Relaxed structures: SnPt3S6Se2

In SnPt3S6Se2, one Se atom in 6 (site 2 of 2) was replaced by Cl, Sb or I. All runs used one cell of 36 atoms, in which the atoms and the lattice relaxed.

Cl substituting for Se (site 2 of 2) in SnPt3S6Se2 (P3m1), 1 in 6, relaxed in PBE+D3(BJ) (VASP):
{"group": "P31m", "cell": {"a": 6.311, "c": 20.262}, "sites": [["Cl", "1a", 0, 0, 0.5734], ["Pt", "3c", 0, 0.3333, 0.9888], ["Pt", "3c", 0, 0.3337, 0.7508], ["Pt", "3c", 0, 0.3361, 0.5068], ["S", "1a", 0, 0, 0.0472], ["S", "1a", 0, 0, 0.3227], ["S", "2b", "1/3", "2/3", 0.0471], ["S", "2b", "1/3", "2/3", 0.3214], ["S", "3c", 0, 0.6619, 0.4492], ["S", "3c", 0, 0.6657, 0.6917], ["S", "3c", 0, 0.6667, 0.9312], ["S", "3c", 0, 0.6675, 0.1748], ["Se", "1a", 0, 0, 0.8164], ["Se", "2b", "1/3", "2/3", 0.573], ["Se", "2b", "1/3", "2/3", 0.8163], ["Sn", "3c", 0, 0.3337, 0.2483]]}

Sb substituting for Se (site 2 of 2) in SnPt3S6Se2 (P3m1), 1 in 6, relaxed in PBE+D3(BJ) (VASP):
{"group": "P31m", "cell": {"a": 6.349, "c": 19.909}, "sites": [["Pt", "3c", 0, 0.3326, 0.7483], ["Pt", "3c", 0, 0.3334, 0.9884], ["Pt", "3c", 0, 0.3381, 0.5088], ["S", "1a", 0, 0, 0.0472], ["S", "1a", 0, 0, 0.323], ["S", "2b", "1/3", "2/3", 0.0472], ["S", "2b", "1/3", "2/3", 0.3238], ["S", "3c", 0, 0.6659, 0.175], ["S", "3c", 0, 0.667, 0.9304], ["S", "3c", 0, 0.6706, 0.6884], ["S", "3c", 0, 0.6819, 0.4487], ["Sb", "1a", 0, 0, 0.5824], ["Se", "1a", 0, 0, 0.8155], ["Se", "2b", "1/3", "2/3", 0.5744], ["Se", "2b", "1/3", "2/3", 0.814], ["Sn", "3c", 0, 0.3335, 0.2497]]}

I substituting for Se (site 2 of 2) in SnPt3S6Se2 (P3m1), 1 in 6, relaxed in PBE+D3(BJ) (VASP):
{"group": "P31m", "cell": {"a": 6.336, "c": 20.29}, "sites": [["I", "1a", 0, 0, 0.5804], ["Pt", "3c", 0, 0.3327, 0.7554], ["Pt", "3c", 0, 0.3333, 0.9906], ["Pt", "3c", 0, 0.3378, 0.5006], ["S", "1a", 0, 0, 0.0484], ["S", "1a", 0, 0, 0.3208], ["S", "2b", "1/3", "2/3", 0.0484], ["S", "2b", "1/3", "2/3", 0.3199], ["S", "3c", 0, 0.6632, 0.6967], ["S", "3c", 0, 0.6664, 0.442], ["S", "3c", 0, 0.6666, 0.9333], ["S", "3c", 0, 0.6672, 0.1737], ["Se", "1a", 0, 0, 0.821], ["Se", "2b", "1/3", "2/3", 0.5672], ["Se", "2b", "1/3", "2/3", 0.8205], ["Sn", "3c", 0, 0.3336, 0.2469]]}
